Monoclinic MgH4O2I2 from first principles

The starting structure is a calculated one, made by putting other elements into a structure from the Materials Project or the Crystallography Open Database and relaxing it with the learned potential PET-OMat.

We optimised the atoms and lattice with plane-wave r2SCAN in our DFT code, keeping the symmetry. We then ran the hybrid HSE06 (Quantum ESPRESSO) on the result. For comparison we relaxed it with PBEsol (our DFT code).

Computing times, on virtual CPUs of a shared AMD EPYC server
Method | k-points | One run
r2SCAN (our DFT code) | 4×4×6 | 40 s on 1 CPU
PBEsol (our DFT code) | 4×4×6 | 22 s on 1 CPU
OFR2 (VASP) | 4×4×6 | not given
r2SCAN+D3(BJ) (our DFT code) | 4×4×6 | 26 s on 1 CPU
HSE06 (Quantum ESPRESSO) | 2×2×4 | not given
DD-r2SCANH (VASP) | 2×2×4 | not given
HSE06+BSE (VASP) | 6×6×10 | not given
One run is the wall time to compute the 9-atom cell from scratch, at fixed geometry with those k-points, plus any analysis of its bands, orbitals and charges, which differs between methods. One run of DD-r2SCANH (VASP) leaves out the run for its permittivity. The time of a method with +BSE in its name includes its semilocal bands and screening, but not the run whose gap it borrows.

The relaxed crystal lies within 0.1 Å of the higher symmetry Immm. In a test of crystals so near a higher symmetry, about one in twenty had stopped over 1 meV per atom short of its minimum. Spin-orbit coupling is left out of the properties listed below, though the crystal holds I. The formation energy's elemental references include the I2 molecule.

Property | Method and value
Band gap (eV) | r2SCAN gives 4.41, HSE06 gives 4.96, PBEsol gives 3.80
Formation energy (eV/atom) | r2SCAN gives −1.216, PBEsol gives −1.202
Volume per atom (Å³) | r2SCAN gives 19.51, PBEsol gives 18.84
Mean static permittivity | r2SCAN gives 5.7, PBEsol gives 5.9
Harmonic-mean electron mass (m_e) | r2SCAN gives 0.338, PBEsol gives 0.320

In r2SCAN the gap is indirect; the valence edge is mainly I p. The hybrid DD-r2SCANH in the program VASP disagrees on the band gap, giving 6.44 eV. Excitons were added by the Bethe-Salpeter equation (HSE06+BSE, in VASP), on PBEsol bands moved rigidly to the gap of HSE06. In tests, such excitons' binding energies lay up to 35% above those of published calculations. The ions are held still. In a polar crystal their screening weakens the real binding, at times severalfold if it is well under 1 eV. The equation's k-mesh and limited bands can put its refractive index 5% off, or 10% near the absorption edge. HSE06's gap is often 1 to 3 eV too narrow in a wide-gap crystal, and about 1 eV in a thin film, which puts the excitons too low by as much, and an index up to 15% too high. In HSE06+BSE, the lowest direct exciton's binding energy is 0.56 eV, the lowest bright exciton's energy is 4.58 eV and the mean refractive index at 589 nm is 1.90. The binding energy counts from the smallest direct gap, and that exciton is dark or weak.

At 0 K, r2SCAN finds no imaginary vibration at the zone centre, though PBEsol finds almost no stiffness against one strain.

The crystal is monoclinic, C2/m (No. 12), with a = 10.071 Å, b = 9.042 Å, c = 4.234 Å, β = 114.4°. Its sites are H 8j (0.0852, 0.286, 0.087); O 4g (0, 0.222, 0); Mg 2a (0, 0, 0); I 4i (0.2270, 0, 0.722). Mg has 4 I at 2.97 and 2 O at 2.01 Å.